Relaxed structures: HfZr2Se3Te3

Hydrostatic pressure was applied to HfZr2Se3Te3. The atoms and the lattice relaxed at each pressure.

HfZr2Se3Te3 (P3m1), relaxed in rev-vdW-DF2 (CP2K):
{"group": "P3m1", "cell": {"a": 3.846, "c": 19.634}, "sites": [["Hf", "1a", 0, 0, 0.0008], ["Se", "1b", "1/3", "2/3", 0.0791], ["Se", "1b", "1/3", "2/3", 0.4146], ["Se", "1c", "2/3", "1/3", 0.9224], ["Te", "1b", "1/3", "2/3", 0.7632], ["Te", "1c", "2/3", "1/3", 0.2406], ["Te", "1c", "2/3", "1/3", 0.5735], ["Zr", "1a", 0, 0, 0.3374], ["Zr", "1a", 0, 0, 0.6684]]}

HfZr2Se3Te3 (P3m1), at 1.5 GPa, relaxed in r2SCAN+D3(BJ) (our DFT code):
{"group": "P3m1", "cell": {"a": 3.816, "c": 19.083}, "sites": [["Hf", "1a", 0, 0, 0.0013], ["Se", "1b", "1/3", "2/3", 0.081], ["Se", "1b", "1/3", "2/3", 0.4162], ["Se", "1c", "2/3", "1/3", 0.9215], ["Te", "1b", "1/3", "2/3", 0.7641], ["Te", "1c", "2/3", "1/3", 0.2394], ["Te", "1c", "2/3", "1/3", 0.5714], ["Zr", "1a", 0, 0, 0.3375], ["Zr", "1a", 0, 0, 0.6678]]}

HfZr2Se3Te3 (P3m1), at 1.5 GPa, relaxed in rVV10 (our DFT code):
{"group": "P3m1", "cell": {"a": 3.851, "c": 19.185}, "sites": [["Hf", "1a", 0, 0, 0.0014], ["Se", "1b", "1/3", "2/3", 0.0824], ["Se", "1b", "1/3", "2/3", 0.4171], ["Se", "1c", "2/3", "1/3", 0.9201], ["Te", "1b", "1/3", "2/3", 0.7655], ["Te", "1c", "2/3", "1/3", 0.2379], ["Te", "1c", "2/3", "1/3", 0.5703], ["Zr", "1a", 0, 0, 0.3373], ["Zr", "1a", 0, 0, 0.668]]}

HfZr2Se3Te3 (P3m1), at 1.5 GPa, relaxed in HSE06+D3(BJ) (our DFT code):
{"group": "P3m1", "cell": {"a": 3.738, "c": 18.498}, "sites": [["Hf", "1a", 0, 0, 0.0013], ["Se", "1b", "1/3", "2/3", 0.0851], ["Se", "1b", "1/3", "2/3", 0.42], ["Se", "1c", "2/3", "1/3", 0.9175], ["Te", "1b", "1/3", "2/3", 0.7672], ["Te", "1c", "2/3", "1/3", 0.2362], ["Te", "1c", "2/3", "1/3", 0.5677], ["Zr", "1a", 0, 0, 0.3374], ["Zr", "1a", 0, 0, 0.6675]]}

HfZr2Se3Te3 (P3m1), at 1.5 GPa, relaxed in rev-vdW-DF2 (CP2K):
{"group": "P3m1", "cell": {"a": 3.81, "c": 19.164}, "sites": [["Hf", "1a", 0, 0, 0.0013], ["Se", "1b", "1/3", "2/3", 0.0818], ["Se", "1b", "1/3", "2/3", 0.4168], ["Se", "1c", "2/3", "1/3", 0.9206], ["Te", "1b", "1/3", "2/3", 0.7656], ["Te", "1c", "2/3", "1/3", 0.2378], ["Te", "1c", "2/3", "1/3", 0.5708], ["Zr", "1a", 0, 0, 0.337], ["Zr", "1a", 0, 0, 0.6683]]}

HfZr2Se3Te3 (P3m1), at 3 GPa, relaxed in r2SCAN+D3(BJ) (our DFT code):
{"group": "P3m1", "cell": {"a": 3.783, "c": 18.771}, "sites": [["Hf", "1a", 0, 0, 0.0014], ["Se", "1b", "1/3", "2/3", 0.0828], ["Se", "1b", "1/3", "2/3", 0.4178], ["Se", "1c", "2/3", "1/3", 0.9198], ["Te", "1b", "1/3", "2/3", 0.7661], ["Te", "1c", "2/3", "1/3", 0.2373], ["Te", "1c", "2/3", "1/3", 0.5696], ["Zr", "1a", 0, 0, 0.3372], ["Zr", "1a", 0, 0, 0.6679]]}

HfZr2Se3Te3 (P3m1), at 3 GPa, relaxed in rVV10 (our DFT code):
{"group": "P3m1", "cell": {"a": 3.817, "c": 18.889}, "sites": [["Hf", "1a", 0, 0, 0.0014], ["Se", "1b", "1/3", "2/3", 0.0842], ["Se", "1b", "1/3", "2/3", 0.4187], ["Se", "1c", "2/3", "1/3", 0.9185], ["Te", "1b", "1/3", "2/3", 0.7672], ["Te", "1c", "2/3", "1/3", 0.2361], ["Te", "1c", "2/3", "1/3", 0.5687], ["Zr", "1a", 0, 0, 0.337], ["Zr", "1a", 0, 0, 0.6681]]}

HfZr2Se3Te3 (P3m1), at 3 GPa, relaxed in HSE06+D3(BJ) (our DFT code):
{"group": "P3m1", "cell": {"a": 3.707, "c": 18.281}, "sites": [["Hf", "1a", 0, 0, 0.0014], ["Se", "1b", "1/3", "2/3", 0.0865], ["Se", "1b", "1/3", "2/3", 0.4212], ["Se", "1c", "2/3", "1/3", 0.9161], ["Te", "1b", "1/3", "2/3", 0.7687], ["Te", "1c", "2/3", "1/3", 0.2347], ["Te", "1c", "2/3", "1/3", 0.5665], ["Zr", "1a", 0, 0, 0.3372], ["Zr", "1a", 0, 0, 0.6676]]}

HfZr2Se3Te3 (P3m1), at 3 GPa, relaxed in rev-vdW-DF2 (CP2K):
{"group": "P3m1", "cell": {"a": 3.778, "c": 18.855}, "sites": [["Hf", "1a", 0, 0, 0.0015], ["Se", "1b", "1/3", "2/3", 0.0836], ["Se", "1b", "1/3", "2/3", 0.4184], ["Se", "1c", "2/3", "1/3", 0.9191], ["Te", "1b", "1/3", "2/3", 0.7674], ["Te", "1c", "2/3", "1/3", 0.2359], ["Te", "1c", "2/3", "1/3", 0.5691], ["Zr", "1a", 0, 0, 0.3367], ["Zr", "1a", 0, 0, 0.6683]]}

HfZr2Se3Te3 (P3m1), at 4.5 GPa, relaxed in r2SCAN+D3(BJ) (our DFT code):
{"group": "P3m1", "cell": {"a": 3.754, "c": 18.533}, "sites": [["Hf", "1a", 0, 0, 0.0014], ["Se", "1b", "1/3", "2/3", 0.0842], ["Se", "1b", "1/3", "2/3", 0.4191], ["Se", "1c", "2/3", "1/3", 0.9185], ["Te", "1b", "1/3", "2/3", 0.7676], ["Te", "1c", "2/3", "1/3", 0.2358], ["Te", "1c", "2/3", "1/3", 0.5683], ["Zr", "1a", 0, 0, 0.337], ["Zr", "1a", 0, 0, 0.668]]}

HfZr2Se3Te3 (P3m1), at 4.5 GPa, relaxed in rVV10 (our DFT code):
{"group": "P3m1", "cell": {"a": 3.786, "c": 18.673}, "sites": [["Hf", "1a", 0, 0, 0.0015], ["Se", "1b", "1/3", "2/3", 0.0855], ["Se", "1b", "1/3", "2/3", 0.42], ["Se", "1c", "2/3", "1/3", 0.9173], ["Te", "1b", "1/3", "2/3", 0.7686], ["Te", "1c", "2/3", "1/3", 0.2347], ["Te", "1c", "2/3", "1/3", 0.5675], ["Zr", "1a", 0, 0, 0.3368], ["Zr", "1a", 0, 0, 0.6681]]}

HfZr2Se3Te3 (P3m1), at 4.5 GPa, relaxed in HSE06+D3(BJ) (our DFT code):
{"group": "P3m1", "cell": {"a": 3.679, "c": 18.099}, "sites": [["Hf", "1a", 0, 0, 0.0014], ["Se", "1b", "1/3", "2/3", 0.0877], ["Se", "1b", "1/3", "2/3", 0.4224], ["Se", "1c", "2/3", "1/3", 0.915], ["Te", "1b", "1/3", "2/3", 0.7699], ["Te", "1c", "2/3", "1/3", 0.2334], ["Te", "1c", "2/3", "1/3", 0.5655], ["Zr", "1a", 0, 0, 0.3369], ["Zr", "1a", 0, 0, 0.6677]]}

HfZr2Se3Te3 (P3m1), at 4.5 GPa, relaxed in rev-vdW-DF2 (CP2K):
{"group": "P3m1", "cell": {"a": 3.749, "c": 18.632}, "sites": [["Hf", "1a", 0, 0, 0.0014], ["Se", "1b", "1/3", "2/3", 0.0849], ["Se", "1b", "1/3", "2/3", 0.4198], ["Se", "1c", "2/3", "1/3", 0.9178], ["Te", "1b", "1/3", "2/3", 0.7688], ["Te", "1c", "2/3", "1/3", 0.2345], ["Te", "1c", "2/3", "1/3", 0.5678], ["Zr", "1a", 0, 0, 0.3366], ["Zr", "1a", 0, 0, 0.6684]]}
